Relaxed structures: NiB4O7

The amount of Ge in NiB4O7 was varied, by putting it in place of one B atom (site 2 of 2) in cells of 48 and 24 atoms. In each cell the atoms and the lattice relaxed.

NiB4O7 (Cmcm), spin-polarized, relaxed in r2SCAN (our DFT code):
{"group": "Cmcm", "cell": {"a": 10.851, "b": 6.341, "c": 5.179}, "sites": [["B", "8e", 0.2013, 0, 0], ["B", "8g", 0.1158, 0.3167, 0.75], ["Ni", "4c", 0, 0.2409, 0.25], ["O", "4c", 0, 0.4347, 0.75], ["O", "8g", 0.2225, 0.4776, 0.75], ["O", "16h", 0.1262, 0.1866, 0.5228]]}

NiB4O7 (Cmcm), spin-polarized, relaxed in HSE06 (our DFT code):
{"group": "Cmcm", "cell": {"a": 10.828, "b": 6.359, "c": 5.168}, "sites": [["B", "8e", 0.2019, 0, 0], ["B", "8g", 0.1161, 0.3147, 0.75], ["Ni", "4c", 0, 0.2438, 0.25], ["O", "4c", 0, 0.4315, 0.75], ["O", "8g", 0.2221, 0.4765, 0.75], ["O", "16h", 0.1267, 0.1856, 0.523]]}

NiB4O7 (Cmcm), spin-polarized, relaxed in LDA (CP2K):
{"group": "Cmcm", "cell": {"a": 10.776, "b": 6.241, "c": 5.137}, "sites": [["B", "8e", 0.2002, 0, 0], ["B", "8g", 0.1153, 0.3215, 0.75], ["Ni", "4c", 0, 0.236, 0.25], ["O", "4c", 0, 0.4432, 0.75], ["O", "8g", 0.2237, 0.4801, 0.75], ["O", "16h", 0.1246, 0.1893, 0.5213]]}

Ge substituting for B (site 2 of 2) in NiB4O7 (Cmcm), 6.25% Ge, spin-polarized, relaxed in r2SCAN (our DFT code):
48
Lattice="0.0012 -6.4564 0 -5.5095 3.2293 -5.2179 5.5083 3.2271 -5.2179" pbc="T T T"
Ni 0.003 1.547 -9.131
O 0.019 3.685 -9.131
B -1.233 4.412 -9.131
B 1.282 4.435 -9.131
O -1.361 -1.222 -7.941
O 1.402 -1.2 -7.949
B -2.137 -0.041 -7.77
B 2.183 -0.002 -7.825
O -1.394 1.185 -7.689
O 1.369 1.182 -7.676
Ni -0.026 -1.529 -6.565
O -3.041 -0.152 -6.522
O 3.094 -0.121 -6.546
B -1.255 2.02 -6.503
B 1.268 2.03 -6.522
O 0.009 2.76 -6.509
O -2.416 3.108 -6.499
O 2.467 3.075 -6.523
O -4.14 -2.045 -5.368
O 4.115 -2.044 -5.356
O 1.388 -1.056 -5.255
B 2.278 0.098 -5.27
O -1.398 1.183 -5.336
O 1.459 1.265 -5.32
B 3.372 3.186 -5.275
B -2.226 0.008 -5.21
B -3.327 3.228 -5.22
O -1.431 -1.197 -5.085
O -4.107 2.029 -5.096
O 4.147 2.005 -5.103
O 2.576 -3.199 -3.913
O -2.552 -3.042 -3.913
O -0.256 -2.93 -3.913
Ge 1.229 -2.095 -3.913
B -1.436 -2.038 -3.913
O -3.065 0.164 -3.913
O 3.082 0.158 -3.913
Ni -0.008 1.391 -3.913
O -1.431 -1.197 -2.742
O 1.388 -1.056 -2.572
B -2.226 0.008 -2.617
B 2.278 0.098 -2.557
O -1.398 1.183 -2.491
O 1.459 1.265 -2.507
B -1.254 -4.436 -1.324
B 1.27 -4.426 -1.305
O 0.01 -3.696 -1.318
Ni -0.026 -1.529 -1.262

Ge substituting for B (site 2 of 2) in NiB4O7 (Cmcm), 6.25% Ge, spin-polarized, relaxed in PBEsol (our DFT code):
48
Lattice="-0.0022 -6.4331 0 -5.5009 3.2147 -5.2107 5.5032 3.2184 -5.2107" pbc="T T T"
Ni 0.004 1.521 -9.119
O 0.023 3.643 -9.119
B -1.226 4.378 -9.119
B 1.279 4.402 -9.119
O -1.353 -1.232 -7.926
O 1.39 -1.204 -7.934
B -2.128 -0.042 -7.761
B 2.173 -0.001 -7.812
O -1.381 1.186 -7.68
O 1.358 1.185 -7.667
Ni -0.025 -1.516 -6.556
O -3.032 -0.147 -6.513
O 3.084 -0.114 -6.538
B -1.25 2.028 -6.494
B 1.268 2.042 -6.513
O 0.01 2.779 -6.499
O -2.417 3.101 -6.489
O 2.471 3.072 -6.514
O -4.145 -2.033 -5.36
O 4.12 -2.028 -5.346
O 1.375 -1.051 -5.256
B 2.271 0.103 -5.258
O -1.386 1.185 -5.325
O 1.451 1.275 -5.305
B 3.376 3.177 -5.266
B -2.216 0.007 -5.202
B -3.328 3.213 -5.215
O -1.419 -1.202 -5.081
O -4.111 2.011 -5.093
O 4.15 1.987 -5.101
O 2.584 -3.194 -3.908
O -2.559 -3.04 -3.908
O -0.267 -2.953 -3.908
Ge 1.215 -2.096 -3.908
B -1.434 -2.046 -3.908
O 3.073 0.15 -3.908
O -3.053 0.155 -3.908
Ni -0.008 1.381 -3.908
O -1.419 -1.202 -2.735
O 1.375 -1.051 -2.56
B -2.216 0.007 -2.614
B 2.271 0.103 -2.558
O -1.386 1.185 -2.491
O 1.451 1.275 -2.511
B -1.253 -4.405 -1.322
B 1.265 -4.391 -1.304
O 0.007 -3.654 -1.317
Ni -0.025 -1.516 -1.26

Ge substituting for B (site 2 of 2) in NiB4O7 (Cmcm), 6.25% Ge, spin-polarized, relaxed in HSE06 (our DFT code):
48
Lattice="0.0223 -6.4504 0 -5.5171 3.2442 -5.2112 5.4948 3.2062 -5.2112" pbc="T T T"
Ni -0.001 1.594 -9.12
O -0.004 3.681 -9.12
B -1.268 4.412 -9.12
B 1.274 4.429 -9.12
O -1.351 -1.206 -7.932
O 1.392 -1.197 -7.939
B -2.148 -0.026 -7.768
B 2.189 0.001 -7.823
O -1.395 1.199 -7.684
O 1.361 1.184 -7.676
Ni -0.028 -1.58 -6.551
O 3.102 -0.129 -6.554
O -3.043 -0.143 -6.527
B -1.267 2.023 -6.48
B 1.276 2.02 -6.505
O 0.009 2.768 -6.501
O -2.415 3.115 -6.474
O 2.452 3.064 -6.501
O -4.133 -2.022 -5.352
O 4.122 -2.045 -5.344
O 1.429 -1.101 -5.279
B 2.277 0.083 -5.282
O -1.413 1.189 -5.344
O 1.471 1.232 -5.34
B 3.347 3.18 -5.26
B -3.305 -3.205 -5.205
B -2.226 0.035 -5.211
O -1.453 -1.178 -5.091
O -4.126 2.047 -5.089
O 4.144 2 -5.096
O 2.586 -3.199 -3.908
O -2.553 -3.018 -3.908
O -0.276 -2.853 -3.908
Ge 1.226 -2.092 -3.908
B -1.429 -1.997 -3.908
O -3.074 0.194 -3.908
O 3.081 0.156 -3.908
Ni 0.028 1.245 -3.908
O -1.453 -1.178 -2.726
B -2.226 0.035 -2.606
O 1.429 -1.101 -2.538
B 2.277 0.083 -2.535
O -1.413 1.189 -2.473
O 1.471 1.232 -2.476
B -1.244 -4.427 -1.337
B 1.298 -4.431 -1.312
O 0.031 -3.682 -1.315
Ni -0.028 -1.58 -1.266

Ge substituting for B (site 2 of 2) in NiB4O7 (Cmcm), 12.5% Ge, spin-polarized, relaxed in r2SCAN (our DFT code):
24
Lattice="0 0 5.2211 5.6227 -3.3309 0 5.6053 3.3009 0" pbc="T T T"
O 4.172 2.067 0.124
Ni 5.619 -1.934 1.305
O 8.204 0.016 1.305
O 3.059 0.203 1.305
O 5.373 0.35 1.305
B 4.194 1.218 1.305
Ge 6.875 1.167 1.305
O 4.172 2.067 2.487
O 7.052 2.221 2.641
O 4.178 -2.143 2.737
O 7.093 -2.071 2.734
B 9.024 -0.07 2.66
B 2.304 0.093 2.666
B 4.38 -1.319 3.916
B 6.885 -1.299 3.916
O 5.631 -0.603 3.916
O 8.145 -0.191 3.916
O 3.182 -0.096 3.916
Ni 5.546 1.934 3.916
O 4.178 -2.143 5.095
O 7.093 -2.071 5.098
B 9.024 -0.07 5.171
B 2.304 0.093 5.165
O 7.052 2.221 5.191

Ge substituting for B (site 2 of 2) in NiB4O7 (Cmcm), 12.5% Ge, spin-polarized, relaxed in PBEsol (our DFT code):
24
Lattice="0 0 5.2158 5.6084 -3.3196 0 5.5899 3.2876 0" pbc="T T T"
O 4.173 2.049 0.119
Ni 5.606 -1.938 1.304
O 8.195 0.003 1.304
O 3.041 0.193 1.304
O 5.347 0.312 1.304
Ge 6.846 1.148 1.304
B 4.185 1.199 1.304
O 4.173 2.049 2.489
O 7.02 2.206 2.648
O 4.179 -2.126 2.731
O 7.064 -2.057 2.728
B 9.01 -0.069 2.655
B 2.29 0.094 2.661
B 4.366 -1.29 3.912
B 6.873 -1.27 3.912
O 5.619 -0.565 3.912
O 8.125 -0.19 3.912
O 3.173 -0.095 3.912
Ni 5.531 1.914 3.912
O 4.179 -2.126 5.093
O 7.064 -2.057 5.096
B 9.01 -0.069 5.169
B 2.29 0.094 5.162
O 7.02 2.206 5.176

Ge substituting for B (site 2 of 2) in NiB4O7 (Cmcm), 12.5% Ge, spin-polarized, relaxed in HSE06 (our DFT code):
24
Lattice="0 0 5.198 5.6015 -3.3248 0 5.6138 3.3447 0" pbc="T T T"
O 4.18 2.093 0.135
Ni 5.57 -1.805 1.299
O 8.186 0.049 1.299
O 3.075 0.223 1.299
O 5.389 0.357 1.299
B 4.192 1.245 1.299
Ge 6.877 1.222 1.299
O 4.18 2.093 2.464
B 9.008 -0.054 2.647
B 2.313 0.096 2.647
O 7.074 2.287 2.613
O 4.15 -2.147 2.713
O 7.075 -2.053 2.709
B 4.354 -1.332 3.898
B 6.855 -1.306 3.898
O 5.603 -0.648 3.898
O 8.139 -0.172 3.898
O 3.177 -0.094 3.898
Ni 5.567 2.055 3.898
O 4.15 -2.147 5.084
O 7.075 -2.053 5.088
B 9.008 -0.054 5.15
B 2.313 0.096 5.15
O 7.074 2.287 5.184
